CoNiW2Sb4 (P-3m1)

CoNiW2Sb4 was built from CoNiW2P4 (P-3m1) by replacing P by Sb.

How was it computed?
Structure relaxed by r2SCAN in our DFT code. Relaxed separately: the hybrid HSE06 (our DFT code), PBEsol (our DFT code) and the machine-learned potential SevenNet-l3i5.

Computing times, on virtual CPUs of a shared AMD EPYC server
Method | k-points | One run
r2SCAN (our DFT code) | 11×11×3 | 66 s on 1 CPU
PBEsol (our DFT code) | 11×11×3 | 45 s on 1 CPU
rMS-RPBEl (VASP) | 11×11×3 | not given
r2SCAN+rVV10 (our DFT code) | 11×11×3 | 36 s on 1 CPU
HSE06 (our DFT code) | 9×9×3 | 74 s on 6 CPUs
SevenNet-l3i5 | n/a | under 1 s on 1 CPU
PBEsol+DMFT (w2dynamics) | 10×10×4 | not given
One run is the wall time to compute the 8-atom cell from scratch, at fixed geometry with those k-points, plus any analysis of its bands, orbitals and charges, which differs between methods. DMFT's k-points and times are for primitive cells, which can have fewer atoms, and one run covers its bands and all the iterations of its loop.

The properties listed below are for a state with no moment on Co or Ni. HSE06 tends to make a metal's bands too wide and its moments too large, so a GGA is often nearer to measurement. The density of states is a broadened average over interpolated bands, and can be 20% or more from the value at the Fermi level itself.

Where are the atoms?
The crystal is trigonal (P-3m1). Its primitive cell in extended XYZ format, in Å:
8
Lattice="3.7533 0 0 -1.8766 3.2504 0 0 0 12.1316" pbc="T T T"
Sb 0 2.167 1.299
Sb 1.877 1.083 10.833
Sb 0 2.167 4.701
Sb 1.877 1.083 7.43
Co 0 0 0
Ni 0 0 6.066
W 0 0 3.007
W 0 0 9.125

What does the calculation predict?
Property | r2SCAN | HSE06 | PBEsol | SevenNet-l3i5
Formation energy (eV/atom) | 0.276 | 0.249 | 0.194 | 0.288
Volume per atom (Å³) | 18.50 | 18.15 | 18.15 | 18.97
Bulk modulus (GPa) | n/a | 155 | 153 | 103
Density of states at E_F (states/eV per atom) | 0.45 | 0.29 | 0.47 | n/a
Shear modulus (GPa) | n/a | 82 | 75 | 18
Debye temperature from elasticity (K) | n/a | 342 | 328 | 165
Highest phonon at Γ (cm⁻¹) | 240 | 256 | 247 | 194

It has no band gap in r2SCAN, and the states at the Fermi level are mainly W d and Co d. It has none in HSE06 either. Dynamical mean-field theory (PBEsol+DMFT in w2dynamics; U = 7.3 eV and J = 0.88 eV on Co d; U = 8.5 eV and J = 0.93 eV on Ni d; a static U of 2 eV on Sb p) describes the paramagnet at 600 K. Such results depend on U and J, and some true Mott insulators stay metals. The paramagnet is a Fermi liquid. It has a mass enhancement of 1.2 and no large unscreened d moment.

What is known of its stability?
At 0 K, r2SCAN finds no imaginary vibration at the zone centre, though SevenNet-l3i5 finds it unstable, with imaginary vibration in a supercell of 32 atoms (down to 84i cm⁻¹). In r2SCAN it is unstable against its elements.